Relaxed structures: TaPO

Films of TaPO with (010) faces were cut to different thicknesses. Each has the bulk's composition, and bare surfaces. The in-plane lattice was held at the bulk's, and all atoms relaxed.

TaPO (P21/c), relaxed in PBE (VASP):
{"group": "P2_1/c", "cell": {"a": 5.953, "b": 5.676, "c": 5.22, "beta": 98.72}, "sites": [["O", "4e", 0.0421, 0.149, 0.824], ["P", "4e", 0.4265, 0.7359, 0.991], ["Ta", "4e", 0.2295, 0.0949, 0.1985]]}

The (010) surface of TaPO (P21/c), 5.7 Å film, relaxed in PBE (VASP):
12
Lattice="5.2218 -0.0002 0 -0.9022 5.8827 0 0 0 17.6002" pbc="T T F"
O 2.879 5.292 6.778
P 4.683 2.563 7.015
P 2.456 2.312 7.124
Ta 1.256 4.497 7.053
O 0.054 5.531 8.155
Ta 3.55 4.309 8.585
Ta 0.769 1.573 9.015
O 4.265 0.352 9.445
Ta 3.064 1.385 10.547
P 1.864 3.571 10.476
P -0.363 3.32 10.585
O 1.441 0.591 10.822

The (010) surface of TaPO (P21/c), 8.5 Å film, relaxed in PBE (VASP):
18
Lattice="5.2218 -0.0002 0 -0.9022 5.8827 0 0 0 20.4383" pbc="T T F"
O 2.722 5.285 6.49
Ta 1.114 4.474 6.973
P 4.627 2.564 7.288
P 2.425 2.39 7.414
O -0.049 5.757 7.87
Ta 3.435 4.647 8.334
Ta 0.778 1.445 9.271
O 4.238 0.336 9.71
P 2.004 3.427 10.089
P 4.615 3.427 10.349
O 1.627 0.336 10.728
Ta 3.389 1.445 11.168
Ta 0.824 4.647 12.104
O 2.562 5.757 12.568
P -0.186 2.39 13.025
P 2.016 2.564 13.151
Ta 3.725 4.474 13.465
O 0.111 5.285 13.948

The (010) surface of TaPO (P21/c), 11.4 Å film, relaxed in PBE (VASP):
24
Lattice="5.2218 -0.0002 0 -0.9022 5.8827 0 0 0 23.2764" pbc="T T F"
O 2.924 5.059 6.704
Ta 1.349 4.168 7.159
P 4.789 2.299 7.313
P 2.616 2.07 7.362
O 0.177 5.442 8.057
Ta 3.66 4.296 8.489
Ta 0.936 1.287 9.233
O 4.414 0.101 9.677
P 2.098 3.336 10.236
P -0.244 3.213 10.508
O 1.6 0.245 10.845
Ta 3.415 1.231 10.995
Ta 0.905 4.651 12.281
O 2.72 5.638 12.432
P 4.563 2.669 12.768
P 2.222 2.547 13.04
O -0.094 5.781 13.599
Ta 3.384 4.596 14.043
Ta 0.66 1.586 14.787
O 4.143 0.44 15.22
P 1.703 3.813 15.915
P -0.47 3.583 15.964
Ta 2.971 1.714 16.118
O 1.395 0.824 16.572
